Relaxed structures: TaCu5

Films of TaCu5 with (110) faces were cut to different thicknesses. Each has the bulk's composition, and bare surfaces. The in-plane lattice was held at the bulk's, and all atoms relaxed.

The (110) surface of TaCu5 (P4/mmm), 3.8 Å film, relaxed in r2SCAN:
12
Lattice="10.1428 0 0 0 3.8609 0 0 0 14.9127" pbc="T T F"
Ta 0 1.93 6.521
Cu 3.504 1.93 6.52
Cu 6.639 1.93 6.52
Cu 1.915 0 6.586
Cu 5.071 0 6.57
Cu 8.228 0 6.586
Cu 1.915 1.93 8.327
Cu 5.071 1.93 8.343
Cu 8.228 1.93 8.327
Ta 0 0 8.392
Cu 3.504 0 8.393
Cu 6.639 0 8.393

The (110) surface of TaCu5 (P4/mmm), 3.8 Å film, relaxed in PBEsol:
12
Lattice="10.1778 0 0 0 3.8288 0 0 0 14.9127" pbc="T T F"
Ta 0 1.914 6.521
Cu 3.51 1.914 6.533
Cu 6.668 1.914 6.533
Cu 1.905 0 6.589
Cu 5.089 0 6.574
Cu 8.273 0 6.589
Cu 1.905 1.914 8.323
Cu 5.089 1.914 8.339
Cu 8.273 1.914 8.323
Ta 0 0 8.391
Cu 3.51 0 8.38
Cu 6.668 0 8.38

The (110) surface of TaCu5 (P4/mmm), 5.7 Å film, relaxed in r2SCAN:
18
Lattice="10.1428 0 0 0 3.8609 0 0 0 16.8254" pbc="T T F"
Ta 0 1.93 6.531
Cu 1.926 0 6.551
Cu 5.071 0 6.567
Cu 8.217 0 6.551
Cu 3.492 1.93 6.552
Cu 6.651 1.93 6.552
Ta 0 0 8.413
Cu 3.497 0 8.413
Cu 6.646 0 8.413
Cu 1.908 1.93 8.413
Cu 5.071 1.93 8.413
Cu 8.235 1.93 8.413
Cu 1.926 0 10.274
Cu 5.071 0 10.258
Cu 8.217 0 10.274
Ta 0 1.93 10.294
Cu 3.492 1.93 10.273
Cu 6.651 1.93 10.273

The (110) surface of TaCu5 (P4/mmm), 5.7 Å film, relaxed in PBEsol:
18
Lattice="10.1778 0 0 0 3.8288 0 0 0 16.8254" pbc="T T F"
Ta 0 1.914 6.528
Cu 1.919 0 6.559
Cu 5.089 0 6.591
Cu 8.259 0 6.559
Cu 3.495 1.914 6.572
Cu 6.683 1.914 6.572
Ta 0 0 8.413
Cu 3.495 0 8.413
Cu 6.683 0 8.413
Cu 1.895 1.914 8.413
Cu 5.089 1.914 8.413
Cu 8.282 1.914 8.413
Cu 5.089 0 10.235
Cu 1.919 0 10.266
Cu 8.259 0 10.266
Ta 0 1.914 10.297
Cu 3.495 1.914 10.253
Cu 6.683 1.914 10.253

The (110) surface of TaCu5 (P4/mmm), 7.7 Å film, relaxed in r2SCAN:
24
Lattice="10.1428 0 0 0 3.8609 0 0 0 18.7382" pbc="T T F"
Cu 1.936 0 6.544
Cu 8.207 0 6.544
Ta 0 1.93 6.486
Cu 3.509 1.93 6.536
Cu 6.634 1.93 6.536
Cu 5.071 0 6.58
Ta 0 0 8.374
Cu 3.495 0 8.432
Cu 6.648 0 8.432
Cu 1.917 1.93 8.398
Cu 5.071 1.93 8.408
Cu 8.226 1.93 8.398
Cu 1.917 0 10.34
Cu 5.071 0 10.33
Cu 8.226 0 10.34
Cu 3.495 1.93 10.306
Cu 6.648 1.93 10.306
Ta 0 1.93 10.365
Cu 3.509 0 12.202
Cu 6.634 0 12.202
Cu 1.936 1.93 12.195
Cu 5.071 1.93 12.158
Cu 8.207 1.93 12.195
Ta 0 0 12.252

The (110) surface of TaCu5 (P4/mmm), 7.7 Å film, relaxed in PBEsol:
24
Lattice="10.1778 0 0 0 3.8288 0 0 0 18.7382" pbc="T T F"
Ta 0 1.914 6.503
Cu 1.932 0 6.563
Cu 5.089 0 6.606
Cu 8.246 0 6.563
Cu 3.517 1.914 6.564
Cu 6.661 1.914 6.564
Ta 0 0 8.382
Cu 3.498 0 8.438
Cu 6.68 0 8.438
Cu 1.91 1.914 8.404
Cu 5.089 1.914 8.422
Cu 8.268 1.914 8.404
Cu 1.91 0 10.334
Cu 5.089 0 10.316
Cu 8.268 0 10.334
Cu 3.498 1.914 10.3
Cu 6.68 1.914 10.3
Ta 0 1.914 10.356
Cu 5.089 1.914 12.132
Ta 0 0 12.235
Cu 3.517 0 12.175
Cu 6.661 0 12.175
Cu 1.932 1.914 12.175
Cu 8.246 1.914 12.175
